Relaxed structures: CdCuGe

In CdCuGe, one Ge atom in 8 was replaced by As or Bi. All runs used one cell of 24 atoms, in which the atoms and the lattice relaxed.

As substituting for Ge in CdCuGe (Ima2), 1 in 8, relaxed in PBEsol (GPAW):
24
Lattice="5.0521 0.0198 6.2196 5.0521 -0.0198 -6.2196 -5.0521 6.3193 0.0203" pbc="T T T"
Cu 5.052 0.002 -4.729
Ge 3.789 2.051 -3.651
Ge 1.243 4.246 -3.622
Cd 6.344 0.929 -2.517
Cd -1.263 5.389 -2.472
Cu 2.535 3.133 -1.629
Cu 5.043 3.133 -1.629
Cu 0.006 3.164 -1.601
As 3.789 1.079 -0.535
Ge 1.304 5.199 -0.516
Cd 1.281 2.228 0.616
Cd 6.297 2.228 0.616
Cd -1.263 4.099 0.614
Cd 3.789 4.112 0.624
Cu 7.578 0.022 1.491
Cu -2.524 6.312 1.481
Cu -0.002 6.312 1.481
Ge 3.789 2.089 2.614
Ge 1.283 4.266 2.598
Cd 6.286 0.949 3.702
Cd -1.263 5.39 3.728
Cu 2.52 3.183 4.618
Ge 3.789 1.136 5.698
Ge 1.222 5.219 5.703

Bi substituting for Ge in CdCuGe (Ima2), 1 in 8, relaxed in PBEsol (GPAW):
24
Lattice="5.0861 -0.0278 6.3073 5.0861 0.0278 -6.3073 -5.0861 6.3652 -0.0285" pbc="T T T"
Cu 5.083 0.07 -4.83
Ge 3.815 2.132 -3.735
Ge 1.293 4.298 -3.699
Cd -1.272 5.226 -2.817
Cd 6.375 0.985 -2.564
Cu 2.522 3.257 -1.693
Cu 5.107 3.257 -1.693
Cu 0.005 3.193 -1.62
Bi 3.815 0.953 -0.636
Ge 1.315 5.267 -0.546
Cd 1.269 2.269 0.639
Cd 6.36 2.269 0.639
Cd -1.272 4.127 0.603
Cd 3.815 4.134 0.573
Cu 7.632 0.042 1.477
Cu -2.578 6.297 1.575
Cu 0.035 6.297 1.575
Ge 3.815 2.056 2.647
Ge 1.25 4.27 2.608
Cd 6.341 0.957 3.743
Cd -1.272 5.44 3.794
Cu 2.538 3.166 4.687
Ge 3.815 1.126 5.784
Ge 1.228 5.239 5.761
